Crystal record: NaLuP2O6 (R3)

NaLuP2O6 was derived from NaScBi2O6 (R3) by replacing Sc by Lu, then replacing Bi by P.

How was it computed?
The DFT code relaxed the cell in r2SCAN, with the DFT code's soft PAW datasets, plane waves to 500 eV, Gaussian smearing of 0.02 eV. That geometry also served for the hybrid HSE06. A copy was also relaxed with PBEsol.

Computing times, on virtual CPUs of a shared AMD EPYC server
Method | k-points | One run
r2SCAN | 5×5×5 | 39 s on 1 CPU
PBEsol | 5×5×5 | 26 s on 1 CPU
r2SCAN+D3(BJ)-ATM | 5×5×5 | 25 s on 1 CPU
HISS | 3×3×3 | 50 s on 1 CPU
HSE06 | 3×3×3 | 42 s on 1 CPU
One run is the wall time to compute the 10-atom cell from scratch, at fixed geometry with those k-points, plus any analysis of its bands, orbitals and charges, which differs between methods.

The cell's proportions changed by 25% as it relaxed. The formation energy's elemental references include orthorhombic P.

Where are the atoms?
The crystal is trigonal (R3). Its primitive cell in extended XYZ format, in Å:
10
Lattice="-2.6052 1.5041 -5.9685 2.6052 1.5041 -5.9685 0 -3.0082 -5.9685" pbc="T T T"
O 1.135 1.47 -9.838
O -1.84 0.248 -9.838
O 0.706 -1.718 -9.838
O -1.129 -1.398 -7.298
O 1.775 -0.279 -7.298
O -0.646 1.676 -7.298
Na 0 0 -17.356
Lu 0 0 -8.803
P 0 0 -13.35
P 0 0 -4.535

What is known of its stability?
At 0 K, r2SCAN finds no imaginary vibration at the zone centre, though the machine-learned potential SevenNet-l3i5 finds almost no stiffness against one strain.

What does the calculation predict?
Property | Method and value
Band gap (eV) | r2SCAN gives 1.87, HSE06 gives 2.70, PBEsol gives 1.18
Formation energy (eV/atom) | r2SCAN gives −2.445, PBEsol gives −2.305
Volume per atom (Å³) | r2SCAN gives 14.03, PBEsol gives 13.89
Mean static permittivity | r2SCAN gives 8.7, PBEsol gives 11.1

In r2SCAN the gap is indirect; the valence edge is mainly O p, P p and P s. The machine-learned potential SevenNet-l3i5 disagrees on the volume per atom, giving 16.16 Å³.